SrNi2Ge (R-3m)

The starting structure is a calculated one from the Alexandria database (agm003619610).

How was it computed?
Our DFT code relaxed the cell in r2SCAN, with our DFT code's soft PAW datasets, plane waves to 500 eV, Gaussian smearing of 0.1 eV. That geometry also served for the hybrid HSE06 (our DFT code). A copy was also relaxed with PBEsol (our DFT code) and the machine-learned potential PET-OMat-S.

Computing times, on virtual CPUs of a shared AMD EPYC server
Method | k-points | One run
r2SCAN (our DFT code) | 11×11×11 | 48 s on 1 CPU
r2SCAN (VASP) | 11×11×11 | not given
PBEsol (our DFT code) | 11×11×11 | 23 s on 1 CPU
r2SCAN (our DFT code, second run) | 11×11×11 | 28 s on 1 CPU
OFR2 (VASP) | 11×11×11 | not given
HSE06 (our DFT code) | 10×10×10 | 34 s on 8 CPUs
HISS (our DFT code) | 10×10×10 | 43 s on 8 CPUs
PET-OMat-S | n/a | under 1 s on 1 CPU
One run is the wall time to compute the 4-atom cell from scratch, at fixed geometry with those k-points, plus any analysis of its bands, orbitals and charges, which differs between methods.

The properties listed below are for a state with no moment on Ni. HSE06 tends to make a metal's bands too wide and its moments too large, so a GGA is often nearer to measurement. The density of states is a broadened average over interpolated bands, and can be 20% or more from the value at the Fermi level itself.

Where are the atoms?
The crystal is trigonal (R-3m). Its primitive cell in POSCAR format:
SrNi2Ge
1.0
4.0955 0 0
-2.0478 -3.5468 0
0 2.3646 -5.24
Ni Ge Sr
2 1 1
Direct
0.8121 0.6242 0.4362
0.1879 0.3758 0.5638
0.5 0 0.5
0 0 0

What does the calculation predict?
Property | Method and value
Formation energy (eV/atom) | r2SCAN gives −0.415, PBEsol gives −0.432, PET-OMat-S gives −0.413
Volume per atom (Å³) | r2SCAN gives 19.03, PBEsol gives 18.65, PET-OMat-S gives 19.39
Bulk modulus (GPa) | PBEsol gives 80, PET-OMat-S gives 69
Density of states at E_F (states/eV per atom) | r2SCAN gives 0.60, HSE06 gives 0.45, PBEsol gives 0.63
Shear modulus (GPa) | PBEsol gives 36, PET-OMat-S gives 30
Debye temperature from elasticity (K) | PBEsol gives 302, PET-OMat-S gives 280
Highest phonon at Γ (cm⁻¹) | PBEsol gives 271, PET-OMat-S gives 253

It has no band gap in r2SCAN. It has none in HSE06 or HISS either.

What is known of its stability?
At 0 K, PBEsol finds no imaginary vibration at the zone centre.